Monoclinic Co3FeNi4 from first principles

This crystal was derived from Co3PdNi4 (Cm; itself made from Ni by substitution) by replacing Pd by Fe.

The geometry is from PBEsol (420 eV cutoff) under symmetry constraints. Single-point runs followed with the hybrid HSE06. Values from the machine-learned potential PET-OMat-S follow a separate relaxation.

Computing times, on virtual CPUs of a shared AMD EPYC server
Method | k-points | One run
PBEsol | 16×9×16 | 3.9 min on 4 CPUs
r2SCAN | 16×9×16 | 1.8 min on 8 CPUs
HSE06 | 13×7×13 | 6.5 min on 16 CPUs
HISS | 13×7×13 | 4.9 min on 16 CPUs
PET-OMat-S | n/a | under 1 s on 1 CPU
One run is the wall time to compute the 8-atom cell from scratch, at fixed geometry with those k-points, plus any analysis of its bands, orbitals and charges, which differs between methods.

HSE06 tends to make a metal's bands too wide and its moments too large, so a GGA is often nearer to measurement. Bulk Co3FeNi4 was computed with parallel spins. At its relaxed geometry under PBEsol, the lower of two antiparallel starts ends about 25 meV per magnetic atom higher, and no other order was tried.

data_Co3FeNi4
_symmetry_space_group_name_H-M 'Cm'
_symmetry_Int_Tables_number 8
_cell_length_a 16.161
_cell_length_b 2.447
_cell_length_c 4.262
_cell_angle_alpha 90
_cell_angle_beta 95.38
_cell_angle_gamma 90
loop_
_atom_site_label
_atom_site_fract_x
_atom_site_fract_y
_atom_site_fract_z
Co1 0.2499 0 0.7542
Co2 0.626 0 0.876
Co3 0.3753 0 0.1221
Ni1 0 0 0.9972
Ni2 0.4998 0 0.4988
Ni3 0.8737 0 0.6238
Ni4 0.7508 0 0.2526
Fe1 0.1245 0 0.3753

Property | Method and value
Formation energy (eV/atom) | PBEsol gives −0.003, PET-OMat-S gives −0.008
Spin moment per atom (μB) | PBEsol gives 1.24, HSE06 gives 1.51
Volume per atom (Å³) | PBEsol gives 10.49, PET-OMat-S gives 10.91
Bulk modulus (GPa) | PET-OMat-S gives 173

It has no band gap in PBEsol, and the states at the Fermi level are mainly Co d and Ni d. It has none in HSE06 or HISS either.

At 0 K, PET-OMat-S finds no imaginary vibration in a supercell of 64 atoms.